Relaxed structures: LuVO4

One point defect at a time was put into LuVO4: O vacancy; H interstitial. The perfect cell has 24 atoms. Its lattice was held, and the atoms relaxed.

A neutral O vacancy in LuVO4 (I41/a), 24-atom cell, spin-polarized, relaxed in PBE (VASP):
23
Lattice="-2.5115 -2.5115 -5.5717 2.5115 2.5115 -5.5717 5.0231 -5.0231 0" pbc="T T T"
V 0.001 -0.004 -11.129
O 3.787 -3.111 -9.363
O 1.357 -1.756 -9.263
Lu 2.541 -4.981 -8.347
Lu 2.359 0.044 -8.255
O -0.773 -1.294 -7.525
O 4.191 -1.16 -7.517
O 5.683 -3.791 -7.444
O 0.786 -3.737 -7.359
O 3.232 -3.904 -6.416
O 1.7 -1.127 -6.427
V 2.586 -2.451 -5.636
Lu 4.95 -0.084 -5.629
Lu -0.011 -0.011 -5.543
O -1.181 -1.778 -4.678
O 3.923 -1.742 -4.659
O 6.29 -3.297 -4.623
O 3.817 -4.234 -3.659
O 1.303 -0.976 -3.715
V 2.516 -4.964 -2.782
V 2.538 -0.047 -2.833
O 4.224 -3.791 -0.921
O 0.723 -1.286 -0.897

A neutral H interstitial in LuVO4 (I41/a), 24-atom cell, spin-polarized, relaxed in PBE (VASP):
25
Lattice="-2.5115 -2.5115 -5.5717 2.5115 2.5115 -5.5717 5.0231 -5.0231 0" pbc="T T T"
O 3.645 -3.274 -9.274
O 1.301 -1.689 -9.269
Lu 2.479 -4.951 -8.352
V 0.036 -2.433 -8.351
H 5.138 -4.597 -7.993
O 5.717 -3.887 -7.614
O -0.731 -1.096 -7.512
O 0.775 -3.7 -7.416
O 4.253 -1.1 -7.432
O 3.304 -3.759 -6.458
O 1.743 -1.208 -6.452
V 2.538 -7.463 -5.575
Lu -0.001 -5.008 -5.58
V 2.549 -2.475 -5.577
Lu 5.063 -4.963 -5.52
O 6.278 -3.217 -4.704
O -1.155 -1.708 -4.707
O 3.802 -1.711 -4.67
O 1.37 -3.334 -4.566
O 3.936 -4.216 -3.682
O 1.294 -0.71 -3.689
V 2.441 -4.809 -2.999
Lu 0.102 -2.456 -2.797
O 4.279 -3.693 -0.908
O 0.733 -1.198 -0.946
